Crystal record: Ta2NbVN4 (Amm2)

This crystal was derived from TaNbN2 (Amm2; itself made from NbN by substitution) by replacing 50% of the Nb by V in an ordered pattern.

Method
VASP relaxed the cell in r2SCAN, with PBE PAW potentials (N, V_sv, Nb_sv, Ta_pv), a 520 eV cutoff, Gaussian smearing of 0.1 eV. A copy was also relaxed with PBE (VASP) and the machine-learned potential SevenNet-0.

Computing times, on virtual CPUs of a shared server
Method | k-points | One run
r2SCAN (VASP) | 13×8×8 | not given
r2SCAN (GPAW) | 13×8×8 | 10 min on 8 CPUs
PBE (VASP) | 13×8×8 | not given
r2SCAN+rVV10 (VASP) | 13×8×8 | not given
SevenNet-0 | n/a | under 1 s on 1 CPU
One run is the wall time to compute the 8-atom cell from scratch, at fixed geometry with those k-points, plus any analysis of its bands, orbitals and charges, which differs between methods.

Structure
The crystal is orthorhombic (Amm2). Its primitive cell in fractional coordinates:
a, b, c = 2.909, 5.762, 5.762 Å; α, β, γ = 58.78°, 90°, 90°
N 0 0.3348 0.8273
N 0.5 0.0892 0.5821
N 0 0.8273 0.3348
N 0.5 0.5821 0.0892
V 0 0.4149 0.4149
Nb 0.5 0.1705 0.1705
Ta 0.5 0.6636 0.6636
Ta 0 0.9175 0.9175

Ta has 6 N at 2.18 to 2.25 Å; Nb has 6 N at 2.17 to 2.23 Å; V has 6 N at 2.17 Å.

Stability
At 0 K, SevenNet-0 finds no imaginary vibration in a supercell of 16 atoms. Its r2SCAN energy of mixing from TaNbN2 and TaVN2 in the Amm2 structure is +14 meV/atom.

Properties
Property | Method and value
Formation energy (eV/atom) | r2SCAN gives −1.336, PBE gives −1.137, SevenNet-0 gives −0.968
Volume per atom (Å³) | r2SCAN gives 10.32, PBE gives 10.43, SevenNet-0 gives 10.64
Bulk modulus (GPa) | SevenNet-0 gives 341

It has no band gap in r2SCAN.